Relaxed structures: BaAu2BiSb

In BaAu2BiSb, every Au atom was replaced by Cu, Pt or Hg. Each began in the structure of BaAu2BiSb, and the atoms and the lattice relaxed within its symmetry.

BaAu2BiSb (P21/m), relaxed in PBEsol (VASP):
{"group": "P2_1/m", "cell": {"a": 4.896, "b": 4.833, "c": 11.331, "beta": 90.91}, "sites": [["Au", "2e", 0.1895, 0.25, 0.9982], ["Au", "2e", 0.246, 0.75, 0.6468], ["Ba", "2e", 0.238, 0.75, 0.235], ["Bi", "2e", 0.2533, 0.25, 0.5005], ["Sb", "2e", 0.306, 0.75, 0.8815]]}

BaCu2BiSb (started in Pmmn), relaxed in PBEsol (VASP):
{"group": "P4/nmm", "origin": 2, "cell": {"a": 4.701, "c": 10.748}, "sites": [["Ba", "2c", 0.25, 0.25, 0.2302], ["Bi", "2b", 0.25, 0.75, 0.5], ["Cu", "2a", 0.25, 0.75, 0], ["Cu", "2c", 0.25, 0.25, 0.6399], ["Sb", "2c", 0.25, 0.25, 0.8789]]}

BaPt2BiSb (P21/m), relaxed in PBEsol (VASP):
{"group": "P2_1/m", "cell": {"a": 4.863, "b": 4.763, "c": 10.615, "beta": 91.72}, "sites": [["Ba", "2e", 0.2441, 0.75, 0.2395], ["Bi", "2e", 0.2502, 0.25, 0.4982], ["Pt", "2e", 0.1889, 0.25, 0.9975], ["Pt", "2e", 0.2546, 0.75, 0.6385], ["Sb", "2e", 0.2966, 0.75, 0.8868]]}

BaHg2BiSb (P21/m), relaxed in PBEsol (VASP):
{"group": "P2_1/m", "cell": {"a": 5.506, "b": 4.889, "c": 11.523, "beta": 94.85}, "sites": [["Ba", "2e", 0.2838, 0.25, 0.7632], ["Bi", "2e", 0.2935, 0.75, 0.5022], ["Hg", "2e", 0.1416, 0.25, 0.3534], ["Hg", "2e", 0.2284, 0.75, 0.9796], ["Sb", "2e", 0.2797, 0.25, 0.1233]]}

BaPt2BiSb (P21/m), held on the lattice of BaAu2BiSb, relaxed in r2SCAN (VASP):
{"group": "P2_1/m", "cell": {"a": 4.94, "b": 4.883, "c": 11.505, "beta": 90.96}, "sites": [["Ba", "2e", 0.2452, 0.75, 0.2342], ["Bi", "2e", 0.251, 0.25, 0.5005], ["Pt", "2e", 0.1895, 0.25, 0.9936], ["Pt", "2e", 0.2464, 0.75, 0.6409], ["Sb", "2e", 0.2795, 0.75, 0.8849]]}

BaPt2BiSb (P21/m), held on the lattice of BaAu2BiSb, relaxed in PBEsol (VASP):
{"group": "P2_1/m", "cell": {"a": 4.897, "b": 4.832, "c": 11.333, "beta": 90.92}, "sites": [["Ba", "2e", 0.2412, 0.75, 0.2342], ["Bi", "2e", 0.2502, 0.25, 0.4997], ["Pt", "2e", 0.1911, 0.25, 0.9961], ["Pt", "2e", 0.2517, 0.75, 0.642], ["Sb", "2e", 0.287, 0.75, 0.8851]]}
